Relaxed structures: Sb2SSeTe

In a sheet of Sb2SSeTe, every Sb atom was replaced by Ga, In or Bi. Each began in the structure of Sb2SSeTe, and the atoms and the in-plane lattice relaxed within its symmetry.

A sheet of Sb2SSeTe, relaxed in PBE (VASP):
5
Lattice="4.1052 0 0 -2.0526 3.5552 0 0 0 20.0154" pbc="T T F"
Se 0 2.37 6.479
Sb 2.053 1.185 8.011
Te 0 0 10.114
Sb 0 2.37 12.219
S 2.053 1.185 13.529

A sheet of Ga2SSeTe, unstable to distortion according to a learned potential, relaxed in PBE (VASP):
5
Lattice="3.7467 0 0 -1.8734 3.2447 0 0 0 19.7222" pbc="T T F"
Se 0 2.163 6.618
Ga 1.873 1.082 7.877
Te 0 0 9.944
Ga 0 2.163 12.045
S 1.873 1.082 13.126

A sheet of In2SSeTe, unstable to distortion according to a learned potential, relaxed in PBE (VASP):
5
Lattice="4.0283 0 0 -2.0142 3.4886 0 0 0 20.1587" pbc="T T F"
Se 0 2.326 6.724
In 2.014 1.163 8.068
Te 0 0 10.176
In 0 2.326 12.301
S 2.014 1.163 13.453

A sheet of Bi2SSeTe, relaxed in PBE (VASP):
5
Lattice="4.2313 0 0 -2.1157 3.6644 0 0 0 20.7165" pbc="T T F"
Se 0 2.443 6.774
Bi 2.116 1.221 8.309
Te 0 0 10.47
Bi 0 2.443 12.636
S 2.116 1.221 13.953

A sheet of Ga2SSeTe, held on the lattice of Sb2SSeTe, relaxed in PBE (VASP):
5
Lattice="4.1048 0 0 -2.0524 3.5549 0 0 0 20.0154" pbc="T T F"
Se 0 2.37 6.992
Ga 2.052 1.185 8.136
Te 0 0 10.103
Ga 0 2.37 12.081
S 2.052 1.185 13.04
